Relaxed structures: CuTlSe2

In CuTlSe2, every Se atom was replaced by S or Te. Each began in the structure of CuTlSe2, and the atoms and the lattice relaxed within its symmetry.

CuTlS2 (I-42d), held on the lattice of CuTlSe2, relaxed in r2SCAN (VASP):
{"group": "I-42d", "cell": {"a": 5.891, "c": 11.851}, "sites": [["Cu", "4a", 0, 0, 0], ["S", "8d", 0.205, 0.75, 0.125], ["Tl", "4b", 0, 0, 0.5]]}

CuTlS2 (I-42d), held on the lattice of CuTlSe2, relaxed in PBEsol (VASP):
{"group": "I-42d", "cell": {"a": 5.846, "c": 11.784}, "sites": [["Cu", "4a", 0, 0, 0], ["S", "8d", 0.2011, 0.75, 0.125], ["Tl", "4b", 0, 0, 0.5]]}
